Crystal record: Mg2Pt2Si3 (C2/m)

This crystal was derived from Mg2Ni2Si3 (C2/m) by replacing Ni by Pt.

r2SCAN: meta-GGA DFT (VASP), gave the structure
PET-OMat-S: machine-learned potential, relaxed for itself

Computing times, on virtual CPUs of a shared Intel Xeon server
Method | k-points | One run
r2SCAN (VASP) | 12×12×7 | not given
r2SCAN (GPAW) | 12×12×7 | 8.9 min on 8 CPUs
mBEEF (VASP) | 12×12×7 | not given
PET-OMat-S | n/a | under 1 s on 1 CPU
One run is the wall time to compute the 7-atom cell from scratch, at fixed geometry with those k-points, plus any analysis of its bands, orbitals and charges, which differs between methods.

The density of states is a broadened average over interpolated bands, and can be 20% or more from the value at the Fermi level itself.

The crystal is monoclinic, C2/m (No. 12), with a = 9.363 Å, b = 4.005 Å, c = 6.518 Å, β = 114.5°. Its sites are Mg 4i (0.336, 0, 0.193); Si 2a (0, 0, 0), 4i (0.110, 0, 0.449); Pt 4i (0.636, 0, 0.231).

Formation energy (eV/atom): r2SCAN gives −0.551, PET-OMat-S gives −0.532
Volume per atom (Å³): r2SCAN gives 15.88, PET-OMat-S gives 16.21
Bulk modulus (GPa): PET-OMat-S gives 118
Density of states at E_F (states/eV per atom): r2SCAN gives 0.27

It has no band gap in r2SCAN, and the states at the Fermi level are mainly Pt d and Si p.

At 0 K, PET-OMat-S finds no imaginary vibration in a supercell of 56 atoms.